Co3Ni (Pmmn)

The starting structure is a calculated one from the Alexandria database (agm003263513).

Our DFT code relaxed the cell in PBEsol, with our DFT code's soft PAW datasets, plane waves to 420 eV, Gaussian smearing of 0.1 eV. That geometry also served for the hybrid HSE06 (our DFT code) and r2SCAN (VASP). A copy was also relaxed with the machine-learned potential SevenNet-l3i5.

Computing times, on virtual CPUs of a shared AMD EPYC server
Method | k-points | One run
PBEsol (our DFT code) | 10×8×10 | 2.7 min on 1 CPU
r2SCAN (VASP) | 10×8×10 | not given
TASK (VASP) | 10×8×10 | not given
HSE06 (our DFT code) | 8×7×8 | 2.2 min on 12 CPUs
SevenNet-l3i5 | n/a | under 1 s on 1 CPU
PBEsol+DMFT (w2dynamics) | 10×8×8 | not given
One run is the wall time to compute the 8-atom cell from scratch, at fixed geometry with those k-points, plus any analysis of its bands, orbitals and charges, which differs between methods. DMFT's k-points and times are for primitive cells, which can have fewer atoms, and one run covers its bands and all the iterations of its loop.

HSE06 tends to make a metal's bands too wide and its moments too large, so a GGA is often nearer to measurement. The density of states is a broadened average over interpolated bands, and can be 20% or more from the value at the Fermi level itself. The spins were started parallel, and another order may lie lower.

{"space_group": "Pmmn (No. 59, origin choice 1)", "abc_angstrom": [3.967, 4.919, 4.252], "angles": [90, 90, 90], "sites": [["Co", "2a", 0, 0, 0.8301], ["Co", "4e", 0, 0.2511, 0.3329], ["Ni", "2b", 0.5, 0, 0.1672]]}

Property | Method and value
Formation energy (eV/atom) | PBEsol gives −0.020, SevenNet-l3i5 gives −0.005
Spin moment per atom (μB) | PBEsol gives 1.38, HSE06 gives 1.56, r2SCAN gives 1.49
Volume per atom (Å³) | PBEsol gives 10.37, SevenNet-l3i5 gives 10.81
Bulk modulus (GPa) | SevenNet-l3i5 gives 147
Density of states at E_F (states/eV per atom) | PBEsol gives 0.71, HSE06 gives 0.37, r2SCAN gives 0.56

It has no band gap in PBEsol, and the states at the Fermi level are mainly Co d. It has none in HSE06 either. Dynamical mean-field theory (PBEsol+DMFT in w2dynamics; U = 7.3 eV and J = 0.88 eV on Co d; U = 8.5 eV and J = 0.93 eV on Ni d) describes the paramagnet at 600 K. Such results depend on U and J. The paramagnet is a Fermi liquid. It has a mass enhancement of 2.3 and unscreened d moments of up to 0.8 μB.

A sample of this composition has been made, with a cell that fits P63/mmc (Taylor, 1950).

At 0 K, SevenNet-l3i5 finds no imaginary vibration in a supercell of 64 atoms.